Trigonal Li4PdCdAl2 from first principles

This crystal was modelled from Li4PdCdIn2 (R3m; itself made from Li2AgSn by substitution) by replacing In by Al.

PBE: plane-wave DFT (VASP), gave the structure
PET-OMAD-S: machine-learned potential, relaxed for itself

Computing times, on virtual CPUs of a shared server
Method | k-points | One run
PBE (VASP) | 9×9×9 | 3.1 min on 1 CPU
PET-OMAD-S | n/a | under 1 s on 1 CPU
One run is the wall time to compute the 8-atom cell from scratch, at fixed geometry with those k-points, plus any analysis of its bands, orbitals and charges, which differs between methods.

The density of states is a broadened average over interpolated bands, and can be 20% or more from the value at the Fermi level itself.

{"space_group": "R3m (No. 160, hexagonal axes)", "abc_angstrom": [4.441, 4.441, 21.965], "angles": [90, 90, 120], "sites": [["Li", "3a", 0, 0, 0.126], ["Li", "3a", 0, 0, 0.7473], ["Li", "3a", 0, 0, 0.6256], ["Li", "3a", 0, 0, 0.2532], ["Pd", "3a", 0, 0, 0.3742], ["Cd", "3a", 0, 0, 0.8754], ["Al", "3a", 0, 0, 0.0072], ["Al", "3a", 0, 0, 0.4911]]}

Method | Formation energy (eV/atom) | Volume per atom (Å³) | Bulk modulus (GPa) | Density of states at E_F (states/eV per atom)
PBE | −0.372 | 15.63 | n/a | 0.33
PET-OMAD-S | −0.368 | 15.06 | 56 | n/a

It has no band gap in PBE.

At 0 K, PET-OMAD-S finds no imaginary vibration in a supercell of 32 atoms.